Relaxed structures: NiAl

The amount of Fe in NiAl was varied, by putting it in place of one Ni atom (site 2 of 3) in cells of 24 and 12 atoms. In each cell the atoms and the lattice relaxed.

NiAl (P3m1), relaxed in r2SCAN (VASP):
{"group": "P3m1", "cell": {"a": 2.714, "c": 11.7}, "sites": [["Al", "1a", 0, 0, 0.0874], ["Al", "1a", 0, 0, 0.7653], ["Al", "1b", "1/3", "2/3", 0.5663], ["Ni", "1a", 0, 0, 0.4106], ["Ni", "1b", "1/3", "2/3", 0.2458], ["Ni", "1b", "1/3", "2/3", 0.9246]]}

Fe substituting for Ni (site 2 of 3) in NiAl (P3m1), 8.33% Fe, spin-polarized, relaxed in r2SCAN (VASP):
{"group": "P3m1", "cell": {"a": 5.424, "c": 11.807}, "sites": [["Al", "1a", 0, 0, 0.0896], ["Al", "1a", 0, 0, 0.7665], ["Al", "1c", "2/3", "1/3", 0.5691], ["Al", "3d", 0.0003, 0.5001, 0.7669], ["Al", "3d", 0.1669, 0.3339, 0.5697], ["Al", "3d", 0.5006, 0.0011, 0.0849], ["Fe", "1a", 0, 0, 0.3947], ["Ni", "1c", "2/3", "1/3", 0.2442], ["Ni", "1c", "2/3", "1/3", 0.9239], ["Ni", "3d", 0.1658, 0.3316, 0.9248], ["Ni", "3d", 0.173, 0.3461, 0.2453], ["Ni", "3d", 0.5008, 0.0017, 0.4125]]}

Fe substituting for Ni (site 2 of 3) in NiAl (P3m1), 8.33% Fe, spin-polarized, relaxed in PBEsol (VASP):
{"group": "P3m1", "cell": {"a": 5.428, "c": 11.765}, "sites": [["Al", "1a", 0, 0, 0.0889], ["Al", "1a", 0, 0, 0.7677], ["Al", "1c", "2/3", "1/3", 0.5658], ["Al", "3d", 0.0001, 0.5001, 0.7667], ["Al", "3d", 0.1666, 0.3332, 0.5678], ["Al", "3d", 0.5005, 0.001, 0.0863], ["Fe", "1a", 0, 0, 0.4], ["Ni", "1c", "2/3", "1/3", 0.2453], ["Ni", "1c", "2/3", "1/3", 0.9244], ["Ni", "3d", 0.0023, 0.5011, 0.4106], ["Ni", "3d", 0.1665, 0.3329, 0.9255], ["Ni", "3d", 0.1702, 0.3403, 0.2458]]}

Fe substituting for Ni (site 2 of 3) in NiAl (P3m1), 16.7% Fe, spin-polarized, relaxed in r2SCAN (VASP):
12
Lattice="2.7136 0 0 -1.3568 2.35 0 0 0 23.6799" pbc="T T T"
Al 1.357 0.783 0.937
Ni 0 0 2.835
Fe 1.357 0.783 4.775
Al 0 0 6.827
Al 1.357 0.783 9.159
Ni 0 0 11.023
Al 1.357 0.783 12.931
Ni 0 0 14.781
Ni 1.357 0.783 16.71
Al 0 0 18.535
Al 1.357 0.783 20.851
Ni 0 0 22.715

Fe substituting for Ni (site 2 of 3) in NiAl (P3m1), 16.7% Fe, spin-polarized, relaxed in PBEsol (VASP):
12
Lattice="2.7123 0 0 -1.3562 2.3489 0 0 0 23.5856" pbc="T T T"
Al 1.356 0.783 0.98
Ni 0 0 2.871
Fe 1.356 0.783 4.767
Al 0 0 6.731
Al 1.356 0.783 9.089
Ni 0 0 10.956
Al 1.356 0.783 12.862
Ni 0 0 14.711
Ni 1.356 0.783 16.632
Al 0 0 18.458
Al 1.356 0.783 20.795
Ni 0 0 22.661
